Monoclinic Sr3Tl2As4 from first principles

Sr3Tl2As4 was built from Sr3In2As4 (C2/m) by replacing In by Tl.

How was it computed?
PBEsol: plane-wave DFT (our DFT code), gave the structure
PET-OMAD-S: machine-learned potential, relaxed for itself

Computing times, on virtual CPUs of a shared AMD EPYC server
Method | k-points | One run
PBEsol (our DFT code) | 8×8×8 | 1.7 min on 2 CPUs
r2SCAN (VASP) | 8×8×8 | not given
TASK (VASP) | 8×8×8 | not given
HSE06 (VASP) | 8×8×8 | not given
PET-OMAD-S | n/a | under 1 s on 1 CPU
One run is the wall time to compute the 9-atom cell from scratch, at fixed geometry with those k-points, plus any analysis of its bands, orbitals and charges, which differs between methods. HSE06 (VASP) takes its exact exchange from every second k-point along each axis.

The density of states is a broadened average over interpolated bands, and can be 20% or more from the value at the Fermi level itself.

Where are the atoms?
The crystal is monoclinic (C2/m). Its primitive cell in extended XYZ format, in Å:
9
Lattice="0 -4.3383 0 -6.962 2.1692 -0.5597 -0.7715 2.1692 -8.4175" pbc="T T T"
As -2.14 -2.169 -5.099
As -5.594 2.169 -3.878
As -2.097 -2.169 -0.847
As -5.637 2.169 -8.13
Sr 0 0 0
Sr -4.203 0 -6.479
Sr -3.53 0 -2.498
Tl -0.324 -2.169 -2.83
Tl -7.409 2.169 -6.147

What is known of its stability?
At 0 K, PET-OMAD-S finds almost no stiffness against one strain.

What does the calculation predict?
Property | Method and value
Formation energy (eV/atom) | PBEsol gives −0.648, PET-OMAD-S gives −0.650
Volume per atom (Å³) | PBEsol gives 28.04, PET-OMAD-S gives 27.97
Density of states at E_F (states/eV per atom) | PBEsol gives 0.13

It has no band gap in PBEsol, and the states at the Fermi level are mainly As p. It has none in HSE06 either. The hybrid HSE06 in our DFT code has no result, as it relaxes the crystal to another structure.